Relaxed structures: CsNaMg2P2

In CsNaMg2P2, a fraction x of the P atoms was replaced by As. Every composition used one cell of 12 atoms with 4 of these sites, and the atoms and the lattice relaxed.

CsNaMg2P2 (P4mm), relaxed in PBEsol+D3(BJ) (GPAW):
{"group": "P4mm", "cell": {"a": 4.291, "c": 8.061}, "sites": [["Cs", "1a", 0, 0, 0.0025], ["Mg", "2c", 0, 0.5, 0.62], ["Na", "1b", 0.5, 0.5, 0.3286], ["P", "1a", 0, 0, 0.4329], ["P", "1b", 0.5, 0.5, 0.7924]]}

CsNaMg2P2 (P4mm), relaxed in SCAN+rVV10 (VASP):
{"group": "P4mm", "cell": {"a": 4.343, "c": 8.458}, "sites": [["Cs", "1b", 0.5, 0.5, 0.9999], ["Mg", "2c", 0, 0.5, 0.6171], ["Na", "1a", 0, 0, 0.3478], ["P", "1a", 0, 0, 0.7768], ["P", "1b", 0.5, 0.5, 0.4378]]}

Cs2Na2Mg4AsP3 (I4mm), relaxed in PBEsol (our DFT code):
{"group": "I4mm", "cell": {"a": 6.191, "c": 16.867}, "sites": [["As", "2a", 0, 0, 0.2135], ["Cs", "2a", 0, 0, 0.499], ["Cs", "2a", 0, 0, 0.9959], ["Mg", "8c", 0.248, 0.248, 0.8103], ["Na", "4b", 0, 0.5, 0.1716], ["P", "2a", 0, 0, 0.7208], ["P", "4b", 0, 0.5, 0.3914]]}

Cs2Na2Mg4AsP3 (I4mm), relaxed in SCAN+rVV10 (VASP):
{"group": "I4mm", "cell": {"a": 6.179, "c": 17.053}, "sites": [["As", "2a", 0, 0, 0.2138], ["Cs", "2a", 0, 0, 0.5013], ["Cs", "2a", 0, 0, 0.9971], ["Mg", "8c", 0.248, 0.248, 0.8094], ["Na", "4b", 0, 0.5, 0.1745], ["P", "2a", 0, 0, 0.7214], ["P", "4b", 0, 0.5, 0.3881]]}

Cs2Na2Mg4AsP3 (I4mm), relaxed in LDA (SIESTA):
{"group": "I4mm", "cell": {"a": 6.146, "c": 16.466}, "sites": [["As", "2a", 0, 0, 0.2116], ["Cs", "2a", 0, 0, 0.5], ["Cs", "2a", 0, 0, 0.9963], ["Mg", "8c", 0.2482, 0.2482, 0.8105], ["Na", "4b", 0, 0.5, 0.1693], ["P", "2a", 0, 0, 0.7186], ["P", "4b", 0, 0.5, 0.3946]]}

CsNaMg2AsP (Imm2), relaxed in PBEsol (our DFT code):
{"group": "Imm2", "cell": {"a": 6.23, "b": 6.237, "c": 16.908}, "sites": [["As", "2a", 0, 0, 0.2865], ["As", "2b", 0, 0.5, 0.6041], ["Cs", "2a", 0, 0, 0.0002], ["Cs", "2a", 0, 0, 0.5035], ["Mg", "8e", 0.2499, 0.2542, 0.1906], ["Na", "2b", 0, 0.5, 0.3302], ["Na", "2b", 0, 0.5, 0.828], ["P", "2a", 0, 0, 0.7792], ["P", "2b", 0, 0.5, 0.1097]]}

CsNaMg2AsP (Imm2), relaxed in PBEsol+D3(BJ) (GPAW):
{"group": "Imm2", "cell": {"a": 6.136, "b": 6.143, "c": 16.315}, "sites": [["As", "2a", 0, 0, 0.2884], ["As", "2b", 0, 0.5, 0.5997], ["Cs", "2a", 0, 0, 0.5011], ["Cs", "2a", 0, 0, 0.997], ["Mg", "8e", 0.2497, 0.2541, 0.19], ["Na", "2b", 0, 0.5, 0.3367], ["Na", "2b", 0, 0.5, 0.8342], ["P", "2a", 0, 0, 0.7815], ["P", "2b", 0, 0.5, 0.1051]]}

CsNaMg2AsP (Imm2), relaxed in SCAN+rVV10 (VASP):
{"group": "Imm2", "cell": {"a": 6.222, "b": 6.228, "c": 17.059}, "sites": [["As", "2a", 0, 0, 0.286], ["As", "2b", 0, 0.5, 0.6072], ["Cs", "2a", 0, 0, 0.5023], ["Cs", "2a", 0, 0, 0.9979], ["Mg", "8e", 0.2497, 0.2544, 0.1913], ["Na", "2b", 0, 0.5, 0.3289], ["Na", "2b", 0, 0.5, 0.8252], ["P", "2a", 0, 0, 0.7784], ["P", "2b", 0, 0.5, 0.1125]]}

CsNaMg2AsP (Imm2), relaxed in LDA (SIESTA):
{"group": "Imm2", "cell": {"a": 6.184, "b": 6.192, "c": 16.501}, "sites": [["As", "2a", 0, 0, 0.2882], ["As", "2b", 0, 0.5, 0.6012], ["Cs", "2a", 0, 0, 0.5031], ["Cs", "2a", 0, 0, 0.9992], ["Mg", "8e", 0.2497, 0.254, 0.1903], ["Na", "2b", 0, 0.5, 0.3326], ["Na", "2b", 0, 0.5, 0.8304], ["P", "2a", 0, 0, 0.7814], ["P", "2b", 0, 0.5, 0.1063]]}

Cs2Na2Mg4As3P (I4mm), relaxed in PBEsol (our DFT code):
{"group": "I4mm", "cell": {"a": 6.273, "c": 16.947}, "sites": [["As", "2a", 0, 0, 0.7135], ["As", "4b", 0, 0.5, 0.395], ["Cs", "2a", 0, 0, 0.0004], ["Cs", "2a", 0, 0, 0.4971], ["Mg", "8c", 0.2479, 0.2479, 0.3086], ["Na", "4b", 0, 0.5, 0.1701], ["P", "2a", 0, 0, 0.2207]]}

Cs2Na2Mg4As3P (I4mm), relaxed in SCAN+rVV10 (VASP):
{"group": "I4mm", "cell": {"a": 6.264, "c": 17.196}, "sites": [["As", "2a", 0, 0, 0.7137], ["As", "4b", 0, 0.5, 0.391], ["Cs", "2a", 0, 0, 0.0023], ["Cs", "2a", 0, 0, 0.4977], ["Mg", "8c", 0.2479, 0.2479, 0.3076], ["Na", "4b", 0, 0.5, 0.1745], ["P", "2a", 0, 0, 0.2215]]}

Cs2Na2Mg4As3P (I4mm), relaxed in LDA (SIESTA):
{"group": "I4mm", "cell": {"a": 6.228, "c": 16.538}, "sites": [["As", "2a", 0, 0, 0.7119], ["As", "4b", 0, 0.5, 0.3981], ["Cs", "2a", 0, 0, 0.0014], ["Cs", "2a", 0, 0, 0.4975], ["Mg", "8c", 0.248, 0.248, 0.3089], ["Na", "4b", 0, 0.5, 0.1677], ["P", "2a", 0, 0, 0.2186]]}

CsNaMg2As2 (P4mm), relaxed in PBEsol+D3(BJ) (GPAW):
{"group": "P4mm", "cell": {"a": 4.389, "c": 8.246}, "sites": [["As", "1a", 0, 0, 0.427], ["As", "1b", 0.5, 0.5, 0.7989], ["Cs", "1a", 0, 0, 0.0009], ["Mg", "2c", 0, 0.5, 0.6202], ["Na", "1b", 0.5, 0.5, 0.3292]]}

CsNaMg2As2 (P4mm), relaxed in SCAN+rVV10 (VASP):
{"group": "P4mm", "cell": {"a": 4.447, "c": 8.667}, "sites": [["As", "1a", 0, 0, 0.4323], ["As", "1b", 0.5, 0.5, 0.7824], ["Cs", "1a", 0, 0, 0.9987], ["Mg", "2c", 0, 0.5, 0.617], ["Na", "1b", 0.5, 0.5, 0.349]]}

CsNaMg2As2 (P4mm), relaxed in LDA (SIESTA):
{"group": "P4mm", "cell": {"a": 4.422, "c": 8.348}, "sites": [["As", "1a", 0, 0, 0.4275], ["As", "1b", 0.5, 0.5, 0.7956], ["Cs", "1a", 0, 0, 0.997], ["Mg", "2c", 0, 0.5, 0.6194], ["Na", "1b", 0.5, 0.5, 0.3375]]}
